Crystal record: MgHg2N2 (P-3m1)

MgHg2N2 was derived from SrZn2N2 (P-3m1) by replacing Sr by Mg, then replacing Zn by Hg.

Structure relaxed by PBE in the program VASP. Also run on that structure: r2SCAN (VASP). Relaxed separately: the machine-learned potential PET-OMAD-S.

Computing times, on virtual CPUs of a shared server
Method | k-points | One run
PBE (VASP) | 13×13×7 | 76 s on 1 CPU
r2SCAN (VASP) | 13×13×7 | 5.4 min on 2 CPUs
PET-OMAD-S | n/a | under 1 s on 1 CPU
One run is the wall time to compute the 5-atom cell from scratch, at fixed geometry with those k-points, plus any analysis of its bands, orbitals and charges, which differs between methods.

The density of states is a broadened average over interpolated bands, and can be 20% or more from the value at the Fermi level itself.

Trigonal, P-3m1 (No. 164), with a = 3.434 Å, c = 7.191 Å
N 2d (1/3, 2/3, 0.343)
Hg 2d (2/3, 1/3, 0.159)
Mg 1b (0, 0, 1/2)

Property | PBE | PET-OMAD-S | r2SCAN
Formation energy (eV/atom) | 0.637 | 0.472 | n/a
Volume per atom (Å³) | 14.69 | 13.88 | n/a
Bulk modulus (GPa) | 91 | 112 | n/a
Density of states at E_F (states/eV per atom) | 0.47 | n/a | 0.37
Shear modulus (GPa) | 32 | 42 | n/a
Debye temperature from elasticity (K) | 242 | 274 | n/a
Highest phonon at Γ (cm⁻¹) | n/a | 399 | n/a

It has no band gap in PBE, and the states at the Fermi level are mainly N p. Local-orbital PW91 in the program SIESTA disagrees on the formation energy, giving 0.302 eV/atom.

At 0 K, local-orbital PW91 in the program SIESTA finds no imaginary vibration at the zone centre. In PBE it is unstable against its elements.